LaZrCo2Pb2 (P-3m1)

LaZrCo2Pb2 was built from LaZrNi2Ge2 (P-3m1) by replacing Ni by Co, then replacing Ge by Pb.

We optimised the atoms and lattice with plane-wave r2SCAN, keeping the symmetry. For comparison we relaxed it with the hybrid HSE06, PBEsol and the machine-learned potential MACE-MPA-0.

Computing times, on virtual CPUs of a shared Intel Xeon server
Method | k-points | One run
r2SCAN | 11×11×6 | 3.6 min on 1 CPU
PBEsol | 11×11×6 | 1.7 min on 1 CPU
r2SCAN (second run) | 11×11×6 | 2.4 min on 1 CPU
HSEsol | 9×9×5 | 2.6 min on 6 CPUs
HSE06 | 9×9×5 | 1.9 min on 8 CPUs
MACE-MPA-0 | n/a | under 1 s on 1 CPU
One run is the wall time to compute the 6-atom cell from scratch, at fixed geometry with those k-points, plus any analysis of its bands, orbitals and charges, which differs between methods.

The properties listed below are for a state with no moment on Co. HSE06 tends to make a metal's bands too wide and its moments too large, so a GGA is often nearer to measurement. The density of states is a broadened average over interpolated bands, and can be 20% or more from the value at the Fermi level itself.

Property | Method and value
Formation energy (eV/atom) | r2SCAN gives −0.273, HSE06 gives −0.154, PBEsol gives −0.302, MACE-MPA-0 gives −0.261
Volume per atom (Å³) | r2SCAN gives 21.85, HSE06 gives 21.59, PBEsol gives 21.22, MACE-MPA-0 gives 22.56
Bulk modulus (GPa) | PBEsol gives 95, MACE-MPA-0 gives 89
Density of states at E_F (states/eV per atom) | r2SCAN gives 0.61, HSE06 gives 0.53, PBEsol gives 0.60
Shear modulus (GPa) | PBEsol gives 51, MACE-MPA-0 gives 47
Debye temperature from elasticity (K) | PBEsol gives 271, MACE-MPA-0 gives 264
Highest phonon at Γ (cm⁻¹) | r2SCAN gives 207, PBEsol gives 205, MACE-MPA-0 gives 175

It has no band gap in r2SCAN. It has none in HSEsol or HSE06 either.

At 0 K, r2SCAN finds no imaginary vibration at the zone centre.

{"space_group": "P-3m1 (No. 164)", "abc_angstrom": [4.403, 4.403, 7.807], "angles": [90, 90, 120], "sites": [["Co", "2d", 0.3333, 0.6667, 0.3961], ["Pb", "2d", 0.6667, 0.3333, 0.2632], ["Zr", "1b", 0, 0, 0.5], ["La", "1a", 0, 0, 0]]}